Crystal record: DyHoFeSn2 (C2/m)

The starting structure is that of Dy2FeSi2 (C2/m), with the Dy on one of its sites replaced by Ho, and Si replaced by Sn.

VASP relaxed the atoms and the lattice in PBE, with PBE PAW potentials (Fe_pv, Sn_d, Dy_3, Ho_3), a 520 eV cutoff, Gaussian smearing of 0.1 eV and 6×6×2 k-points along the computed cell's own vectors. The spins are collinear and spin–orbit coupling is left out, so no moment has an orbital part. An atom's moment is the part within a sphere round it, so the atoms' moments needn't add up to the cell's. In a test, such moments on V to Ni lay typically 0.2 to 0.4 μB from measured ordered moments. In a test, a search of spin orders like the one below ended with antiparallel spins for three in four known antiferromagnets, and with parallel ones for seven in eight ferromagnets.

Computing times, on virtual CPUs of a shared Intel Xeon server
Method | k-points | Work | Runs | Total CPU time
PBE (VASP) | 6×6×2 | 1 cell of 20 atoms, relaxed | 11 | 35 h
A total includes any relaxation, mostly from another method's geometry, and further runs for band edges, spin states, other properties or references, whose cells and meshes can differ.

The 4f electrons of Dy are frozen in the core, as in Dy³⁺, so no computed moment includes theirs. By Hund's rules the free ion has 10 μB, from spin and orbit together, and a crystal's field can lower that. The 4f electrons of Ho are frozen in the core, as in Ho³⁺, so no computed moment includes theirs. By Hund's rules the free ion has 10 μB, from spin and orbit together, and a crystal's field can lower that. The PBE formation energy is against the pure elements, each relaxed by the same method, and has no fitted corrections. In a test on known compounds, such values lay typically 0.05 eV per atom from measured enthalpies, and over 0.18 in one case of ten. It doesn't show whether the crystal is stable against other compounds.

The crystal is monoclinic (C2/m). Its 20-atom cell in extended XYZ format, in Å:
20
Lattice="0 -4.4788 0 -5.4999 2.2394 -0.0468 -0.9261 0 -19.3265" pbc="T T T"
Fe -1.095 0 -13.022
Fe -5.794 0 -16.015
Fe -0.632 -2.239 -3.359
Fe -5.331 -2.239 -6.352
Sn -4.829 -2.239 -15.164
Sn -2.06 -2.239 -13.872
Sn -1.821 -2.239 -18.143
Sn -5.068 -2.239 -10.893
Sn -4.366 0 -5.501
Sn -1.597 0 -4.209
Sn -1.358 0 -8.48
Sn -4.605 0 -1.23
Dy -2.544 0 -16.113
Dy -4.345 0 -12.923
Dy -2.081 -2.239 -6.45
Dy -3.882 -2.239 -3.26
Ho -4.985 -2.239 -18.26
Ho -1.904 -2.239 -10.777
Ho -4.522 0 -8.597
Ho -1.441 0 -1.114

Spin moments in μB, without the 4f electrons of Dy and Ho, in the same order of atoms:
PBE: 2.12 2.12 −2.12 −2.12 −0.03 −0.03 0.00 0.00 0.03 0.03 0.00 0.00 −0.13 −0.13 0.13 0.13 −0.11 −0.11 0.11 0.11

Net spin moment of the 20-atom cell, without the 4f electrons of Dy and Ho: PBE gives 0.01 μB
Formation energy: PBE gives −0.478 eV/atom
Volume: PBE gives 23.79 Å³ per atom

In PBE the state given has antiparallel spins that cancel, and no gap or one of under 0.1 eV. Its spins started with sizes of 3 μB on Fe. The cell was doubled to hold this order. The crystal was first relaxed from a start with parallel spins, and two other patterns of signs were then tried at that geometry. The lower lay 6 meV per atom of Fe below the first state, so it was relaxed in its turn and is the one given. The first had parallel spins, with a net moment of 6.53 μB for this cell. So small a difference leaves the true order open. The relaxation kept the symmetry of the atoms and their starting spins. Any distortions of under 0.02 Å were then averaged out.